Relaxed structures: In2Hf2O7

In In2Hf2O7, every In atom was replaced by Sc or Ga. Each began in the structure of In2Hf2O7, and the atoms and the lattice relaxed within its symmetry.

Sc2Hf2O7 (C2/m), relaxed in PBEsol (VASP):
{"group": "C2/m", "cell": {"a": 6.63, "b": 8.899, "c": 5.423, "beta": 100.19}, "sites": [["Hf", "4i", 0.2404, 0.5, 0.6031], ["O", "2c", 0, 0, 0.5], ["O", "4i", 0.0566, 0.5, 0.2592], ["O", "8j", 0.229, 0.1835, 0.1956], ["Sc", "4g", 0, 0.3102, 0]]}

Sc2Hf2O7 (C2/m), relaxed in r2SCAN (our DFT code):
{"group": "C2/m", "cell": {"a": 6.655, "b": 8.939, "c": 5.447, "beta": 100.46}, "sites": [["Hf", "4i", 0.2416, 0.5, 0.6035], ["O", "2c", 0, 0, 0.5], ["O", "4i", 0.057, 0.5, 0.2589], ["O", "8j", 0.2284, 0.1831, 0.1952], ["Sc", "4g", 0, 0.3105, 0]]}

Ga2Hf2O7 (C2/m), unstable to distortion according to a learned potential, relaxed in PBEsol (VASP):
{"group": "C2/m", "cell": {"a": 7.485, "b": 7.085, "c": 5.185, "beta": 103.5}, "sites": [["Ga", "4g", 0, 0.3011, 0], ["Hf", "4i", 0.2397, 0.5, 0.5196], ["O", "2c", 0, 0, 0.5], ["O", "4i", 0.0288, 0.5, 0.7559], ["O", "8j", 0.2045, 0.237, 0.2443]]}

Sc2Hf2O7 (C2/m), held on the lattice of In2Hf2O7, relaxed in HSE06 (our DFT code):
{"group": "C2/m", "cell": {"a": 6.752, "b": 9.107, "c": 5.492, "beta": 100.32}, "sites": [["Hf", "4i", 0.2437, 0.5, 0.607], ["O", "2c", 0, 0, 0.5], ["O", "4i", 0.0555, 0.5, 0.2624], ["O", "8j", 0.2238, 0.1789, 0.1885], ["Sc", "4g", 0, 0.3105, 0]]}

Sc2Hf2O7 (C2/m), held on the lattice of In2Hf2O7, relaxed in PBEsol (VASP):
{"group": "C2/m", "cell": {"a": 6.753, "b": 9.033, "c": 5.469, "beta": 99.66}, "sites": [["Hf", "4i", 0.2417, 0.5, 0.6041], ["O", "2c", 0, 0, 0.5], ["O", "4i", 0.0554, 0.5, 0.2621], ["O", "8j", 0.2253, 0.1796, 0.1904], ["Sc", "4g", 0, 0.31, 0]]}

Sc2Hf2O7 (C2/m), held on the lattice of In2Hf2O7, relaxed in r2SCAN (our DFT code):
{"group": "C2/m", "cell": {"a": 6.774, "b": 9.041, "c": 5.485, "beta": 99.99}, "sites": [["Hf", "4i", 0.2428, 0.5, 0.6037], ["O", "2c", 0, 0, 0.5], ["O", "4i", 0.0556, 0.5, 0.2611], ["O", "8j", 0.2252, 0.1801, 0.1913], ["Sc", "4g", 0, 0.3102, 0]]}
